Relaxed structures: NaZnF3

Biaxial strain was applied to NaZnF3 in the (001) plane. Positive strain is tensile. The atoms and the rest of the lattice relaxed, so that the only stress is the imposed one.

NaZnF3 (Pnma), relaxed in r2SCAN (VASP):
{"group": "Pnma", "cell": {"a": 5.593, "b": 7.706, "c": 5.355}, "sites": [["F", "4c", 0.0418, 0.75, 0.6113], ["F", "8d", 0.1989, 0.5579, 0.1941], ["Na", "4c", 0.062, 0.25, 0.9817], ["Zn", "4b", 0, 0, 0.5]]}

NaZnF3 (Pnma), -3% biaxial strain in the (001) plane, relaxed in r2SCAN (VASP):
{"group": "Pnma", "cell": {"a": 5.425, "b": 7.475, "c": 5.512}, "sites": [["F", "4c", 0.0414, 0.75, 0.6183], ["F", "8d", 0.198, 0.5591, 0.1974], ["Na", "4c", 0.0594, 0.25, 0.9864], ["Zn", "4b", 0, 0, 0.5]]}

NaZnF3 (Pnma), -3% biaxial strain in the (001) plane, relaxed in PBEsol (GPAW):
{"group": "Pnma", "cell": {"a": 5.432, "b": 7.518, "c": 5.56}, "sites": [["F", "4c", 0.0392, 0.75, 0.6131], ["F", "8d", 0.2002, 0.5569, 0.2], ["Na", "4c", 0.0536, 0.25, 0.9889], ["Zn", "4b", 0, 0, 0.5]]}

NaZnF3 (Pnma), -1.5% biaxial strain in the (001) plane, relaxed in r2SCAN (VASP):
{"group": "Pnma", "cell": {"a": 5.509, "b": 7.59, "c": 5.437}, "sites": [["F", "4c", 0.0423, 0.75, 0.6137], ["F", "8d", 0.198, 0.5581, 0.1953], ["Na", "4c", 0.0592, 0.25, 0.9868], ["Zn", "4b", 0, 0, 0.5]]}

NaZnF3 (Pnma), -1.5% biaxial strain in the (001) plane, relaxed in PBEsol (GPAW):
{"group": "Pnma", "cell": {"a": 5.516, "b": 7.634, "c": 5.479}, "sites": [["F", "4c", 0.0389, 0.75, 0.6097], ["F", "8d", 0.2004, 0.5563, 0.1984], ["Na", "4c", 0.0563, 0.25, 0.986], ["Zn", "4b", 0, 0, 0.5]]}

NaZnF3 (Pnma), +1.5% biaxial strain in the (001) plane, relaxed in r2SCAN (VASP):
{"group": "Pnma", "cell": {"a": 5.677, "b": 7.822, "c": 5.28}, "sites": [["F", "4c", 0.0405, 0.75, 0.6081], ["F", "8d", 0.1995, 0.5575, 0.1928], ["Na", "4c", 0.0646, 0.25, 0.9781], ["Zn", "4b", 0, 0, 0.5]]}

NaZnF3 (Pnma), +1.5% biaxial strain in the (001) plane, relaxed in PBEsol (GPAW):
{"group": "Pnma", "cell": {"a": 5.684, "b": 7.867, "c": 5.319}, "sites": [["F", "4c", 0.0374, 0.75, 0.6032], ["F", "8d", 0.2015, 0.5552, 0.1959], ["Na", "4c", 0.0613, 0.25, 0.9802], ["Zn", "4b", 0, 0, 0.5]]}

NaZnF3 (Pnma), +3% biaxial strain in the (001) plane, relaxed in r2SCAN (VASP):
{"group": "Pnma", "cell": {"a": 5.761, "b": 7.937, "c": 5.192}, "sites": [["F", "4c", 0.039, 0.75, 0.605], ["F", "8d", 0.1998, 0.5572, 0.1915], ["Na", "4c", 0.0679, 0.25, 0.9755], ["Zn", "4b", 0, 0, 0.5]]}

NaZnF3 (Pnma), +3% biaxial strain in the (001) plane, relaxed in PBEsol (GPAW):
{"group": "Pnma", "cell": {"a": 5.768, "b": 7.983, "c": 5.237}, "sites": [["F", "4c", 0.036, 0.75, 0.5998], ["F", "8d", 0.2013, 0.5547, 0.1942], ["Na", "4c", 0.0647, 0.25, 0.9771], ["Zn", "4b", 0, 0, 0.5]]}

NaZnF3 (Pnma), +3% biaxial strain in the (001) plane, other dimensions held, relaxed in r2SCAN (VASP):
{"group": "Pnma", "cell": {"a": 5.761, "b": 7.937, "c": 5.355}, "sites": [["F", "4c", 0.037, 0.75, 0.605], ["F", "8d", 0.2046, 0.5564, 0.2001], ["Na", "4c", 0.0631, 0.25, 0.9767], ["Zn", "4b", 0, 0, 0.5]]}

NaZnF3 (Pnma), +3% biaxial strain in the (001) plane, other dimensions held, relaxed in PBEsol (GPAW):
{"group": "Pnma", "cell": {"a": 5.768, "b": 7.983, "c": 5.399}, "sites": [["F", "4c", 0.0346, 0.75, 0.5982], ["F", "8d", 0.2056, 0.5529, 0.2017], ["Na", "4c", 0.0576, 0.25, 0.9812], ["Zn", "4b", 0, 0, 0.5]]}
